AlAsTe2 (R3m)

This crystal was derived from TlAsTe2 (R3m) by replacing Tl by Al.

Method
We optimised the atoms and lattice with plane-wave PBEsol in VASP, keeping the symmetry. For comparison we relaxed it with the machine-learned potential PET-OMAD-S.

Computing times, on virtual CPUs of a shared Intel Xeon server
Method | k-points | One run
PBEsol (VASP) | 11×11×11 | 53 s on 1 CPU
LAK (VASP) | 11×11×11 | 4.6 min on 1 CPU
HSE06 (VASP) | 6×6×6 | 2.7 min on 16 CPUs
PET-OMAD-S | n/a | under 1 s on 1 CPU
One run is the wall time to compute the 4-atom cell from scratch, at fixed geometry with those k-points, plus any analysis of its bands, orbitals and charges, which differs between methods.

The Fermi velocity is from interpolated bands, which at times puts it 10 to 20% too low. The density of states is a broadened average over interpolated bands, and can be 20% or more from the value at the Fermi level itself.

Properties
Property | PBEsol | PET-OMAD-S
Formation energy (eV/atom) | 0.037 | 0.013
Volume per atom (Å³) | 25.21 | 25.30
Bulk modulus (GPa) | 41 | 41
Density of states at E_F (states/eV per atom) | 0.34 | n/a
Shear modulus (GPa) | 21 | 21
Debye temperature from elasticity (K) | 215 | 214
Highest phonon at Γ (cm⁻¹) | 240 | 248
Mean Fermi velocity (10⁵ m/s) | 6.9 | n/a

It has no band gap in PBEsol, and the states at the Fermi level are mainly As p and Te p.

Stability
At 0 K, PBEsol finds no imaginary vibration at the zone centre. In PBEsol it is unstable against its elements.

Structure
The crystal is trigonal (R3m). Its primitive cell in extended XYZ format, in Å:
4
Lattice="3.9344 0 0 -1.9672 -3.4073 0 0 2.2715 -7.5218" pbc="T T T"
As 0 0 -3.951
Te 1.967 1.136 -5.644
Te 1.967 -1.136 -1.815
Al 0 0 -0.171